Relaxed structures from a DFT study of Ta on Mg's site in MgF2 (P42/mnm)

They can include metastable forms and reference structures, such as a clean host or a free molecule. Learned potentials proposed many of the starting structures, and made any amorphous part.

A periodic cell (F128Mg63Ta, charge +1, atomic moments summing to 1.6 μB), relaxed in r2SCAN:
192
Lattice="-9.2388 -9.2388 0 9.2388 -9.2388 0 0 -9.2388 12.1788" pbc="T T T"
F -1.366 -15.315 0
Mg 0.005 -13.857 -0.001
F -3.222 -12.462 0.001
F 1.407 -12.47 0
F -6.073 -10.604 0
F -1.4 -10.642 0
F 3.23 -10.648 0.001
Mg -4.614 -9.234 0.002
Mg 0 -9.239 0
Mg 4.614 -9.244 -0.001
F 6.073 -7.873 0
F -7.79 -7.793 0
F -3.23 -7.83 0
F 1.4 -7.836 0.001
F -6.013 -6.013 0
F -1.407 -6.008 0
F 3.222 -6.015 0
Mg -4.619 -4.619 0
Mg -0.005 -4.621 0.002
Mg 4.619 -4.619 0.001
F -3.226 -3.226 0
F 1.365 -3.162 -0.001
Mg -2.346 -16.133 1.536
F -3.717 -14.762 1.517
F 0.918 -14.785 1.52
F -5.526 -12.952 1.515
F -0.915 -12.968 1.517
F 3.714 -12.954 1.528
Mg -6.901 -11.574 1.548
Mg 2.31 -11.55 1.52
Mg -2.308 -11.55 1.517
F -3.723 -10.155 1.517
F 0.913 -10.152 1.51
F 5.544 -10.157 1.52
F -5.54 -8.325 1.526
F -0.914 -8.325 1.509
F 3.727 -8.323 1.517
Mg -2.31 -6.927 1.52
Mg 2.31 -6.928 1.517
F -3.714 -5.524 1.528
F 0.916 -5.513 1.516
F -0.914 -3.696 1.525
F -0.89 -17.59 1.624
Mg 2.375 -16.111 1.573
Mg 6.87 -11.612 1.573
F -8.321 -10.154 1.684
F -3.205 -17.086 3.043
F 1.397 -17.074 3.048
F -1.392 -15.275 3.044
Mg 0.002 -13.859 3.048
F -3.221 -12.462 3.034
F 1.404 -12.468 3.035
F -1.399 -10.641 3.03
F 3.228 -10.643 3.035
F 7.834 -10.637 3.048
Mg 0 -9.238 3.016
Mg 4.618 -9.24 3.048
F -3.228 -7.834 3.035
F 1.402 -7.838 3.03
F -1.404 -6.009 3.034
F 3.223 -6.016 3.034
F 3.23 -15.249 3.088
Mg -4.621 -13.856 3.051
Mg 4.619 -13.858 3.063
F -7.832 -12.462 3.058
F 6.009 -12.469 3.088
F -6.013 -10.646 3.059
Mg -4.613 -9.242 3.052
Mg 0.003 -4.623 3.051
Mg 0.014 -18.493 3.201
F 0.914 -10.153 4.528
F -0.915 -8.323 4.527
F -0.914 -17.566 4.634
F 3.7 -17.574 4.568
Mg -2.315 -16.163 4.587
Mg 2.309 -16.169 4.599
F -3.707 -14.771 4.56
F 0.907 -14.776 4.568
F 5.528 -14.767 4.574
F -5.523 -12.953 4.567
F -0.911 -12.954 4.561
F 3.707 -12.946 4.573
F 8.335 -12.937 4.568
Mg -6.914 -11.563 4.593
Mg -2.309 -11.552 4.552
Mg 2.311 -11.551 4.557
Mg 6.929 -11.548 4.599
F -3.705 -10.148 4.566
F 5.537 -10.145 4.568
F 3.714 -8.326 4.562
Mg -2.314 -6.924 4.555
Mg 2.313 -6.928 4.551
F 0.91 -5.532 4.566
F 0.923 -19.402 4.65
Mg 0 -9.238 6.016
F -1.4 -19.873 6.112
F -3.223 -17.077 6.101
F 1.394 -17.079 6.111
F 6.008 -17.071 6.074
F -6.016 -15.26 6.074
F -1.401 -15.255 6.101
F 3.217 -15.256 6.106
F 7.832 -15.247 6.074
Mg -4.615 -13.862 6.087
Mg 0 -13.858 6.09
Mg 4.615 -13.855 6.092
F -7.832 -12.47 6.106
F -3.217 -12.461 6.074
F 1.401 -12.462 6.079
F 6.016 -12.457 6.105
F -6.008 -10.646 6.106
F -1.394 -10.638 6.068
F 3.223 -10.64 6.078
Mg -4.619 -9.239 6.09
Mg 4.62 -9.239 6.09
F 1.4 -7.844 6.067
Mg 0 -4.619 6.09
Mg 0 -18.479 6.162
F 0.914 -10.151 7.544
F -0.923 -8.315 7.528
F -0.91 -22.185 7.613
Mg -2.313 -20.789 7.628
Mg 2.314 -20.792 7.624
F -3.714 -19.39 7.618
F -5.537 -17.571 7.612
F 3.705 -17.568 7.613
Mg -6.929 -16.169 7.58
Mg -2.311 -16.166 7.623
Mg 2.309 -16.165 7.628
Mg 6.914 -16.153 7.586
F -8.335 -14.779 7.611
F -3.707 -14.77 7.606
F 0.911 -14.763 7.618
F 5.523 -14.763 7.612
F -5.528 -12.95 7.605
F -0.907 -12.94 7.611
F 3.707 -12.946 7.619
Mg 2.315 -11.553 7.593
Mg -2.309 -11.547 7.58
F -3.7 -10.143 7.612
F 0.915 -19.394 7.652
F -0.914 -17.564 7.652
Mg -0.014 -9.224 8.975
Mg -0.003 -23.093 9.128
F -3.223 -21.7 9.146
F 1.404 -21.707 9.145
F -1.402 -19.879 9.149
F 3.228 -19.882 9.145
Mg -4.618 -18.476 9.132
Mg 4.613 -18.475 9.128
F -7.834 -17.08 9.131
F -3.228 -17.073 9.144
F 1.399 -17.075 9.149
F 6.011 -17.07 9.119
F 3.221 -15.255 9.146
F 7.831 -15.253 9.12
F -6.008 -15.248 9.091
F -1.404 -15.248 9.145
Mg -4.619 -13.859 9.117
Mg -0.002 -13.858 9.132
Mg 4.621 -13.86 9.129
F -3.23 -12.468 9.091
F 1.393 -12.443 9.135
F -1.398 -10.643 9.13
F 3.206 -10.632 9.136
Mg 0 -18.479 9.163
F 8.318 -17.56 10.487
Mg -6.871 -16.105 10.605
Mg 6.899 -16.141 10.63
Mg -2.375 -11.605 10.605
Mg 2.346 -11.584 10.643
F 0.89 -10.127 10.55
F 0.914 -24.02 10.654
F -0.916 -22.204 10.663
F 3.714 -22.192 10.652
Mg -2.31 -20.788 10.662
Mg 2.31 -20.79 10.66
F -3.727 -19.393 10.662
F 0.914 -19.391 10.67
F 5.54 -19.391 10.654
F -5.544 -17.56 10.659
F -0.913 -17.564 10.67
F 3.723 -17.562 10.663
Mg -2.31 -16.166 10.659
Mg 2.308 -16.167 10.662
F -3.713 -14.763 10.652
F 5.525 -14.764 10.665
F 0.915 -14.748 10.662
F 3.717 -12.955 10.662
F -0.919 -12.931 10.659
F 7.789 -19.923 12.177
Ta -0.001 -9.238 12.174

A periodic cell (F128Mg63Ta, charge -1, atomic moments summing to 1.6 μB), relaxed in r2SCAN:
192
Lattice="-9.2388 -9.2388 0 9.2388 -9.2388 0 0 -9.2388 12.1788" pbc="T T T"
F 3.249 -15.227 0.006
Mg 0.012 -13.861 0.006
Mg 4.649 -13.832 0.012
Mg -4.625 -9.231 0.007
F 1.396 -7.846 0
F 6.012 -7.822 0.011
F 3.214 -6.021 0.001
Mg 4.607 -4.619 0.001
F 1.447 -3.273 0.002
F 1.481 -16.993 0.083
Ta 9.187 -9.35 0.158
Mg -2.281 -16.128 1.529
F -3.72 -14.763 1.519
F 0.946 -14.712 1.543
F -5.534 -12.944 1.521
F -0.904 -12.934 1.518
F 3.708 -12.94 1.524
Mg -2.314 -11.552 1.514
Mg -6.923 -11.504 1.521
Mg 2.319 -11.546 1.52
Mg 7.244 -11.262 1.487
F 0.908 -10.151 1.516
F -3.699 -10.147 1.516
F 5.559 -10.142 1.508
F -5.466 -8.286 1.544
F -0.912 -8.333 1.516
F 3.715 -8.338 1.518
Mg -2.308 -6.924 1.521
Mg 2.31 -6.935 1.52
F -3.702 -5.537 1.526
F 0.902 -5.539 1.524
F -0.925 -3.728 1.513
Mg 2.353 -16.126 1.603
F -0.619 -17.139 1.71
F -7.823 -9.767 1.721
F -3.188 -17.081 3.036
Mg -4.631 -13.858 3.042
Mg 4.682 -13.797 3.034
F -3.225 -12.463 3.035
F -7.855 -12.422 3.035
F 1.401 -12.438 3.049
F 6.059 -12.419 3.032
F -1.401 -10.638 3.03
F 3.221 -10.63 3.041
Mg 4.654 -9.256 3.035
Mg -0.001 -9.24 3.035
F 1.397 -7.846 3.041
F -1.391 -6.029 3.048
F 3.214 -6.023 3.039
Mg -0.016 -4.598 3.037
Mg 0.014 -18.469 3.07
F 3.276 -15.201 3.096
F -1.471 -15.139 3.091
Mg 0.007 -13.843 3.054
F -5.902 -10.72 3.095
Mg -4.61 -9.238 3.052
F -3.202 -7.845 3.051
F 1.45 -16.982 3.162
F 7.835 -10.587 3.322
Mg -2.316 -11.552 4.54
F 0.956 -19.364 4.607
F 3.731 -17.555 4.58
F -0.885 -17.513 4.611
Mg -2.308 -16.16 4.567
Mg 2.341 -16.128 4.612
F -3.745 -14.792 4.568
F 0.925 -14.73 4.588
F 5.553 -14.746 4.579
F -5.56 -12.985 4.574
F 8.307 -12.986 4.596
F -0.9 -12.919 4.574
F 3.733 -12.924 4.578
Mg -6.927 -11.55 4.565
Mg 6.884 -11.587 4.611
Mg 2.32 -11.542 4.565
F 0.909 -10.151 4.555
F 5.482 -10.17 4.603
F -3.686 -10.137 4.574
F -0.912 -8.333 4.557
F 3.713 -8.324 4.556
Mg -2.308 -6.925 4.567
Mg 2.305 -6.934 4.561
F 0.913 -5.527 4.56
F -3.245 -12.482 6.041
F 1.386 -21.706 6.085
F -1.41 -19.884 6.135
Mg -0.005 -18.478 6.088
F -3.227 -17.085 6.086
F 1.406 -17.068 6.117
F 6.01 -17.075 6.086
F -6.046 -15.286 6.104
F -1.421 -15.241 6.097
F 3.23 -15.244 6.128
Mg -4.647 -13.887 6.083
Mg -0.005 -13.854 6.086
Mg 4.62 -13.857 6.094
F 1.404 -12.459 6.086
F 6.007 -12.47 6.138
F -6.012 -10.659 6.096
F -1.412 -10.647 6.056
F 3.203 -10.63 6.099
Mg -0.012 -9.252 6.071
Mg -4.627 -9.242 6.081
Mg 4.606 -9.236 6.093
F 1.385 -7.854 6.078
F -1.396 -6.037 6.098
Mg -0.005 -4.632 6.092
Mg -2.344 -11.574 7.538
F -0.915 -22.198 7.622
Mg -2.311 -20.787 7.633
Mg 2.289 -20.801 7.602
F -3.721 -19.391 7.623
F 0.9 -19.394 7.615
F -5.548 -17.58 7.619
F -0.916 -17.572 7.619
F 3.691 -17.57 7.598
Mg -6.969 -16.207 7.623
Mg -2.321 -16.182 7.604
Mg 2.298 -16.172 7.627
Mg 6.918 -16.177 7.612
F -8.344 -14.787 7.618
F -3.748 -14.812 7.596
F 0.899 -14.782 7.603
F 5.528 -14.771 7.613
F -5.574 -12.986 7.597
F -0.925 -12.964 7.591
F 3.711 -12.948 7.614
Mg 2.302 -11.556 7.611
F -3.738 -10.162 7.586
F 0.894 -10.166 7.583
F -0.927 -8.34 7.581
F -3.291 -12.535 8.999
F -1.475 -10.695 9.027
Mg -0.011 -23.109 9.141
F -3.222 -21.703 9.145
F 1.391 -21.711 9.134
F -1.402 -19.881 9.148
F 3.18 -19.876 9.108
Mg -4.633 -18.488 9.142
Mg -0.004 -18.483 9.133
Mg 4.585 -18.479 9.112
F -3.232 -17.086 9.133
F 1.395 -17.085 9.144
F 5.967 -17.065 9.111
F -6.055 -15.292 9.136
F -1.407 -15.28 9.116
F 3.213 -15.264 9.137
F 7.82 -15.259 9.132
Mg -4.674 -13.913 9.115
Mg -0.009 -13.879 9.12
Mg 4.616 -13.867 9.13
F 1.421 -12.52 9.104
F 3.211 -10.652 9.134
Mg -0.063 -9.296 9.098
F -7.869 -17.116 9.154
F 8.209 -17.622 10.533
Mg -2.458 -11.688 10.515
F 0.814 -10.324 10.514
F 3.712 -22.189 10.635
F 5.414 -19.457 10.581
F -3.713 -14.769 10.636
F -0.958 -13.015 10.604
F 3.714 -12.963 10.644
Mg 2.3 -11.59 10.648
F 0.907 -24.01 10.656
F -0.905 -22.181 10.658
Mg -2.314 -20.791 10.663
Mg 2.313 -20.788 10.65
F -3.704 -19.384 10.657
F 0.905 -19.393 10.654
F -5.532 -17.568 10.658
F -0.914 -17.574 10.652
F 3.703 -17.564 10.658
Mg -6.937 -16.175 10.685
Mg -2.313 -16.17 10.651
Mg 2.306 -16.17 10.665
Mg 6.901 -16.176 10.651
F 0.901 -14.783 10.652
F 5.513 -14.772 10.654
F -1.558 -10.638 11.728
F -1.424 -24.457 12.145
F -5.985 -19.903 12.135
F -3.224 -21.702 12.176
F 1.402 -21.691 12.17
F -1.401 -19.879 12.176
F 3.21 -19.873 12.175
Mg -0.001 -18.48 12.175
Mg 4.647 -18.504 12.166
F -3.213 -17.082 12.171
F -1.396 -15.275 12.17
Mg -0.019 -13.844 12.172
F -3.213 -12.464 12.158

A periodic cell (F128Mg63Ta, atomic moments summing to 2.3 μB), relaxed in r2SCAN:
192
Lattice="-9.2388 -9.2388 0 9.2388 -9.2388 0 0 -9.2388 12.1788" pbc="T T T"
F 3.248 -15.229 0.005
Mg 0.005 -13.869 0.004
F 1.402 -12.466 0
F -1.398 -10.64 -0.001
Mg -4.625 -9.232 0.005
Mg 0 -9.239 -0.001
F -3.224 -7.834 0.001
F 1.397 -7.837 -0.001
F 6.035 -7.849 0.009
F 3.22 -6.016 0.001
Mg -4.62 -4.62 -0.001
Mg 4.619 -4.619 -0.001
F 1.393 -3.2 0.008
F 1.532 -16.973 0.074
Mg -2.313 -16.147 1.537
F -3.713 -14.766 1.519
F 0.924 -14.753 1.544
F -5.526 -12.95 1.519
F -0.912 -12.953 1.518
F 3.713 -12.945 1.533
Mg -2.312 -11.553 1.515
Mg 6.906 -11.568 1.526
Mg -6.904 -11.546 1.536
Mg 2.314 -11.55 1.52
F -3.71 -10.152 1.518
F 0.912 -10.151 1.513
F 5.53 -10.15 1.525
F -5.506 -8.313 1.548
F -0.912 -8.326 1.513
F 3.711 -8.33 1.515
Mg -2.309 -6.923 1.52
Mg 2.309 -6.927 1.517
F -3.705 -5.525 1.533
F 0.909 -5.523 1.517
F -0.911 -3.7 1.523
Mg 2.376 -16.106 1.585
F -0.86 -17.47 1.738
F -8.216 -10.082 1.736
Mg -4.622 -13.861 3.044
F -3.223 -12.463 3.038
F 1.402 -12.455 3.043
F -1.4 -10.641 3.032
F 3.224 -10.636 3.04
F 7.853 -10.629 3.046
Mg -0.001 -9.239 3.024
Mg 4.62 -9.233 3.043
F -3.212 -7.836 3.044
F 1.398 -7.839 3.034
F -1.396 -6.011 3.04
F 3.217 -6.021 3.039
Mg 0.004 -4.612 3.043
F -3.226 -17.068 3.053
F 1.433 -17.04 3.098
F -1.425 -15.219 3.071
F 3.251 -15.227 3.097
Mg -0.001 -13.849 3.052
Mg 4.64 -13.838 3.052
F -7.83 -12.458 3.051
F 6.029 -12.448 3.06
F -5.974 -10.665 3.073
Mg -4.604 -9.241 3.053
Mg 0.024 -18.454 3.172
F 0.911 -10.153 4.537
F -0.914 -8.326 4.538
F 0.928 -19.39 4.639
F -0.914 -17.552 4.639
F 3.718 -17.565 4.575
Mg -2.321 -16.16 4.58
Mg 2.328 -16.15 4.606
F -3.726 -14.775 4.568
F 0.914 -14.761 4.575
F 5.543 -14.754 4.572
F -5.537 -12.965 4.569
F -0.906 -12.939 4.57
F 3.724 -12.935 4.572
F 8.338 -12.939 4.568
Mg -6.92 -11.558 4.58
Mg -2.313 -11.554 4.551
Mg 2.315 -11.548 4.561
Mg 6.946 -11.532 4.574
F -3.697 -10.145 4.572
F 5.538 -10.139 4.566
F 3.706 -8.33 4.565
Mg -2.308 -6.922 4.561
Mg 2.306 -6.931 4.559
F 0.909 -5.53 4.564
Mg -0.006 -9.245 6.037
F -1.393 -19.871 6.107
Mg 0.006 -18.472 6.141
F -3.227 -17.076 6.098
F 1.405 -17.072 6.111
F 6.011 -17.068 6.079
F -6.031 -15.27 6.089
F -1.409 -15.25 6.098
F 7.837 -15.251 6.08
F 3.232 -15.245 6.113
Mg -4.633 -13.871 6.088
Mg 0 -13.858 6.089
Mg 4.632 -13.845 6.09
F -7.838 -12.466 6.098
F -3.232 -12.472 6.065
F 1.409 -12.466 6.079
F 6.03 -12.447 6.089
F -6.011 -10.648 6.099
F -1.405 -10.645 6.066
F 3.227 -10.641 6.08
Mg -4.619 -9.239 6.089
Mg 4.619 -9.239 6.089
F 1.393 -7.846 6.071
Mg 0 -4.62 6.089
F 0.913 -10.164 7.539
F -0.928 -8.327 7.539
F -0.909 -22.187 7.613
Mg -2.307 -20.786 7.619
Mg 2.307 -20.795 7.617
F -3.706 -19.387 7.612
F 0.913 -19.39 7.64
F -5.538 -17.577 7.611
F -0.912 -17.564 7.64
F 3.696 -17.572 7.605
Mg -6.946 -16.185 7.604
Mg -2.316 -16.168 7.617
Mg 2.312 -16.163 7.627
Mg 6.919 -16.159 7.598
F -8.338 -14.778 7.61
F -3.724 -14.782 7.606
F 0.905 -14.778 7.607
F 5.536 -14.752 7.609
F -5.543 -12.962 7.605
F -0.914 -12.956 7.602
F 3.725 -12.941 7.609
Mg -2.328 -11.566 7.572
Mg 2.32 -11.557 7.598
F -3.718 -10.152 7.603
Mg -0.025 -9.262 9.007
Mg -0.005 -23.104 9.135
F -3.218 -21.696 9.139
F 1.396 -21.706 9.137
F -1.398 -19.878 9.143
F 3.211 -19.88 9.133
Mg -4.62 -18.483 9.134
Mg 4.604 -18.475 9.124
F -7.853 -17.088 9.131
F -3.225 -17.08 9.137
F 1.4 -17.076 9.146
F 5.973 -17.051 9.104
F -6.029 -15.268 9.118
F -1.402 -15.262 9.135
F 3.222 -15.254 9.14
F 7.829 -15.258 9.126
Mg -4.64 -13.879 9.125
Mg 0 -13.867 9.126
Mg 4.622 -13.855 9.133
F -3.251 -12.489 9.082
F 1.425 -12.498 9.106
F -1.434 -10.676 9.08
F 3.226 -10.649 9.124
Mg 0.001 -18.477 9.154
F 8.216 -17.632 10.441
F 0.862 -10.246 10.439
F 3.705 -22.192 10.645
F 5.505 -19.403 10.629
Mg 6.904 -16.171 10.641
F -3.714 -14.772 10.645
F -0.925 -12.963 10.633
Mg -2.376 -11.61 10.593
Mg 2.312 -11.57 10.641
F 0.91 -24.017 10.655
F -0.91 -22.194 10.661
Mg -2.31 -20.79 10.66
Mg 2.309 -20.794 10.657
F -3.711 -19.387 10.662
F 0.911 -19.391 10.665
F -5.531 -17.567 10.653
F -0.913 -17.566 10.665
F 3.709 -17.565 10.66
Mg -2.314 -16.166 10.658
Mg 2.311 -16.164 10.662
Mg -6.906 -16.149 10.651
F 0.911 -14.763 10.66
F 5.526 -14.766 10.659
F 3.713 -12.95 10.659
F -1.533 -10.744 12.105
F -1.393 -24.516 12.17
F -3.221 -21.701 12.177
F -6.035 -19.867 12.169
F 3.223 -19.882 12.177
Mg 4.625 -18.485 12.172
F -1.403 -15.25 12.177
Mg -0.006 -13.847 12.174
F -3.249 -12.488 12.172
Ta -0.005 -9.244 12.172

A periodic cell (F128Mg63Ta, charge +2, atomic moments summing to 0.8 μB), relaxed in r2SCAN:
192
Lattice="-9.2388 -9.2388 0 9.2388 -9.2388 0 0 -9.2388 12.1788" pbc="T T T"
F -1.342 -15.353 0.001
Mg 0.007 -13.852 0
F -3.224 -12.464 0
F 1.417 -12.483 -0.001
F 6.036 -12.44 0
F 3.242 -10.658 0
F -6.11 -10.581 0
F -1.403 -10.645 -0.001
Mg -4.609 -9.232 0
Mg 0 -9.239 0
Mg 4.609 -9.246 0
F -7.871 -7.873 0
F 6.11 -7.897 0
F -3.242 -7.82 0
F 1.403 -7.833 0.001
F -6.035 -6.038 0
F -1.417 -5.995 0.001
F 3.225 -6.014 0
Mg -4.619 -4.62 0
Mg -0.006 -4.626 0
Mg 4.62 -4.62 0
F 1.343 -3.125 -0.001
F -1.368 -1.367 0
Ta 0 0 0
Mg -2.367 -16.112 1.543
F -3.72 -14.758 1.511
F 0.915 -14.811 1.511
F -5.519 -12.959 1.51
F -0.92 -12.985 1.515
F 3.72 -12.961 1.528
Mg -6.871 -11.604 1.542
Mg 2.311 -11.552 1.52
Mg -2.309 -11.549 1.516
F -3.742 -10.159 1.515
F 0.916 -10.155 1.505
F 5.571 -10.152 1.511
F -5.571 -8.326 1.511
F -0.917 -8.323 1.505
F 3.743 -8.318 1.514
Mg -2.311 -6.926 1.52
Mg 2.309 -6.927 1.516
F -3.721 -5.517 1.528
F 0.921 -5.492 1.514
F -0.914 -3.665 1.511
F -0.881 -17.599 1.584
Mg 2.402 -16.077 1.61
Mg 6.836 -11.639 1.611
F -8.358 -10.119 1.583
F -3.187 -17.096 3.038
F 1.39 -17.088 3.025
F -1.381 -15.293 3.038
F -3.224 -12.463 3.026
F 1.411 -12.481 3.029
F -7.857 -12.423 3.037
F 3.241 -10.651 3.029
F -6.051 -10.621 3.038
F -1.401 -10.642 3.024
F 7.848 -10.629 3.026
Mg 0 -9.238 3.009
F -3.24 -7.827 3.029
F 1.402 -7.835 3.023
F -1.41 -5.996 3.029
F 3.225 -6.013 3.026
F 3.233 -15.246 3.118
Mg -4.619 -13.858 3.053
Mg 0.001 -13.86 3.051
Mg 4.619 -13.859 3.08
F 6.005 -12.472 3.118
Mg -4.618 -9.239 3.051
Mg 4.619 -9.238 3.05
Mg 0 -4.617 3.05
Mg 0 -18.478 3.237
Mg -2.31 -11.551 4.543
F 0.917 -10.155 4.517
F -0.916 -8.322 4.518
Mg 2.312 -6.926 4.543
F 0.919 -19.396 4.646
F -0.92 -17.561 4.646
F 3.689 -17.578 4.564
Mg -2.321 -16.158 4.597
Mg 2.306 -16.173 4.619
F -3.707 -14.77 4.553
F 0.901 -14.79 4.564
F 5.531 -14.769 4.582
F -0.913 -12.958 4.558
F -5.531 -12.946 4.553
F 3.708 -12.948 4.583
F 8.338 -12.927 4.564
Mg -6.918 -11.559 4.597
Mg 2.314 -11.553 4.553
Mg 6.932 -11.545 4.619
F -3.716 -10.153 4.559
F 5.55 -10.139 4.563
F 3.718 -8.324 4.559
Mg -2.313 -6.925 4.553
F 0.914 -5.52 4.559
Mg 0.001 -9.239 5.999
F 1.402 -21.704 6.104
F -1.395 -19.872 6.119
F 3.226 -19.88 6.104
F -3.226 -17.076 6.104
F 1.393 -17.084 6.118
F -6.018 -15.258 6.064
F -1.401 -15.253 6.104
F 3.219 -15.259 6.115
Mg -4.619 -13.858 6.079
Mg 0 -13.858 6.09
Mg 4.619 -13.859 6.1
F -3.219 -12.458 6.063
F 1.401 -12.464 6.075
F 6.019 -12.459 6.115
F -1.393 -10.633 6.061
F 3.226 -10.641 6.074
Mg -4.619 -9.239 6.09
Mg 4.62 -9.239 6.09
F -3.226 -7.837 6.075
F 1.395 -7.845 6.06
F -1.401 -6.013 6.075
Mg 0 -4.62 6.09
Mg -0.001 -18.478 6.18
F 0.92 -10.156 7.532
F -0.918 -8.321 7.533
F -0.914 -22.197 7.62
Mg -2.312 -20.791 7.636
Mg 2.313 -20.792 7.626
F -3.717 -19.392 7.62
F -5.55 -17.578 7.616
F 3.717 -17.564 7.62
Mg -6.932 -16.172 7.56
Mg -2.314 -16.164 7.626
Mg 2.311 -16.166 7.636
Mg 6.918 -16.158 7.582
F -8.338 -14.79 7.615
F -3.708 -14.769 7.596
F 0.914 -14.759 7.621
F 5.531 -14.771 7.626
F -5.531 -12.948 7.596
F -0.901 -12.927 7.615
F 3.707 -12.947 7.626
Mg 2.321 -11.559 7.582
Mg -2.306 -11.544 7.56
F -3.688 -10.139 7.615
F 0.917 -19.395 7.661
F -0.917 -17.562 7.662
Mg 0.001 -9.239 8.942
Mg 0 -23.1 9.128
F 1.411 -21.72 9.15
F 3.24 -19.89 9.15
Mg -4.618 -18.479 9.128
Mg 4.618 -18.478 9.128
F 6.052 -17.096 9.141
F 7.857 -15.294 9.142
F -6.005 -15.246 9.061
Mg -4.619 -13.858 9.098
Mg 0 -13.857 9.128
Mg 4.619 -13.859 9.126
F -3.233 -12.471 9.061
F 1.381 -12.423 9.141
F 3.187 -10.621 9.141
F -3.225 -21.704 9.152
F -1.401 -19.882 9.155
Mg 0 -18.479 9.17
F -7.848 -17.088 9.153
F -3.241 -17.066 9.15
F 1.401 -17.075 9.155
F 3.225 -15.254 9.153
F -1.411 -15.236 9.15
F -1.39 -10.629 9.154
F 8.358 -17.599 10.596
Mg -6.836 -16.078 10.568
Mg 6.872 -16.113 10.636
Mg -2.402 -11.64 10.569
Mg 2.367 -11.604 10.635
F 0.881 -10.118 10.595
F 0.914 -24.052 10.668
F -0.921 -22.225 10.665
F 3.721 -22.2 10.651
Mg -2.309 -20.79 10.663
Mg 2.311 -20.791 10.659
F -3.742 -19.399 10.665
F 0.917 -19.394 10.674
F 5.571 -19.391 10.667
F -5.571 -17.565 10.668
F -0.916 -17.562 10.674
F 3.742 -17.558 10.664
Mg -2.311 -16.165 10.659
Mg 2.309 -16.168 10.664
F -3.72 -14.756 10.651
F 5.519 -14.758 10.669
F 0.921 -14.732 10.664
F 3.72 -12.959 10.668
F -0.915 -12.905 10.668

A periodic cell (F52Mg25Ta, charge +3), relaxed in r2SCAN:
78
Lattice="9.2388 0 -3.0447 0 4.6194 -9.1341 4.6194 9.2388 0" pbc="T T T"
F 8.384 5.475 -10.803
F 10.189 8.276 -10.671
F 10.134 12.935 -10.652
Mg 6.796 7.06 -10.638
F 8.374 10.066 -10.589
Mg 11.408 11.453 -10.543
F 6.044 6.022 -9.156
F 10.602 6.014 -9.187
F 7.891 7.739 -9.158
F 12.437 12.524 -9.186
Mg 4.638 4.644 -9.127
F 1.411 5.903 -9.12
F 3.209 7.846 -9.135
Mg 9.297 9.12 -9.096
Mg 4.571 9.308 -9.139
F 5.905 10.856 -9.131
F 7.727 12.539 -9.135
Ta 4.723 13.746 -9.125
F 10.607 10.598 -9.04
Mg 9.206 4.656 -8.903
F 5.545 8.397 -7.68
F 12.96 10.227 -7.69
F 0.912 3.726 -7.554
F 5.501 3.709 -7.605
F 3.685 5.554 -7.637
Mg 11.549 6.936 -7.599
Mg 6.913 6.957 -7.586
F 10.173 8.287 -7.557
F 8.366 10.058 -7.626
F 3.673 10.201 -7.622
Mg 7.091 11.439 -7.586
Mg 11.525 11.574 -7.574
F 8.267 5.512 -7.501
Mg 2.439 7.033 -7.525
F 3.204 3.25 -6.113
Mg 4.599 4.667 -6.095
F 10.607 5.972 -6.139
F 5.98 6.064 -6.092
F 7.855 7.839 -6.073
Mg 9.26 9.213 -6.05
Mg 4.654 9.28 -6.148
F 6.031 10.682 -6.127
F 7.845 3.158 -6.016
Mg 9.202 4.582 -6.005
F 3.245 7.898 -6.023
F 10.678 10.61 -6.03
Mg 2.316 2.317 -4.578
F 5.489 3.801 -4.553
F 3.686 5.588 -4.587
Mg 11.396 6.838 -4.631
Mg 6.935 6.932 -4.579
F 5.561 8.368 -4.627
F 8.331 10.166 -4.558
Mg 6.785 2.419 -4.535
F 0.877 3.67 -4.496
F 10.163 3.667 -4.51
F 8.326 5.514 -4.5
F 10.179 8.334 -4.503
F 8.365 0.867 -4.377
Mg 4.598 9.271 -3.26
F 3.238 3.276 -3.104
Mg 4.579 4.728 -3.065
F 1.375 1.391 -2.975
F 6.023 1.407 -3.007
F 7.839 3.175 -3.02
Mg 9.246 4.585 -3.017
F 10.635 6.029 -3.017
F 5.997 6.094 -3.011
F 7.828 7.846 -3.015
F 12.55 7.835 -3.026
F 3.228 7.89 -2.958
Mg 9.207 9.253 -3.031
Mg 2.424 2.424 -1.604
F 5.527 8.365 -1.55
F 3.693 0.938 -1.502
F 5.487 3.836 -1.522
F 3.652 5.591 -1.511
Mg 7.067 6.818 -1.547
